Ge2TiSe2Te2 (C2/m)

This crystal was built from Ge2PtSe2Te2 (C2/m) by replacing Pt by Sn, then replacing Sn by Ti.

Method
Structure relaxed by rev-vdW-DF2 in the program Quantum ESPRESSO.

Computing times, on virtual CPUs of a shared Intel Xeon server
Method | k-points | One run
rev-vdW-DF2 (Quantum ESPRESSO) | 10×10×5 | 12 min on 16 CPUs
r2SCAN+rVV10 (VASP) | 10×10×5 | not given
mBEEF (VASP) | 10×10×5 | not given
HSE06 (VASP) | 5×5×3 | not given
One run is the wall time to compute the 7-atom cell from scratch, at fixed geometry with those k-points, plus any analysis of its bands, orbitals and charges, which differs between methods.

An atom moved by 1.0 Å as the cell relaxed, so its bonds may not be those that it was built with. The cell's proportions changed by 27% as it relaxed. The density of states is a broadened average over interpolated bands, and can be 20% or more from the value at the Fermi level itself. A review of the runs doubts the density of states, band gap, formation energy and volume per atom, as the cell's symmetry or starting geometry may have kept it from a lower structure.

Structure
data_Ge2TiSe2Te2
_symmetry_space_group_name_H-M 'C2/m'
_symmetry_Int_Tables_number 12
_cell_length_a 11.935
_cell_length_b 3.584
_cell_length_c 10.169
_cell_angle_alpha 90
_cell_angle_beta 118
_cell_angle_gamma 90
loop_
_atom_site_label
_atom_site_fract_x
_atom_site_fract_y
_atom_site_fract_z
Ge1 0.2354 0 0.2325
Se1 0.1729 0 0.5906
Te1 0.444 0 0.1591
Ti1 0 0 0

Properties
Property | rev-vdW-DF2
Formation energy (eV/atom) | −0.292
Volume per atom (Å³) | 27.44
Density of states at E_F (states/eV per atom) | 0.31

It has no band gap in rev-vdW-DF2.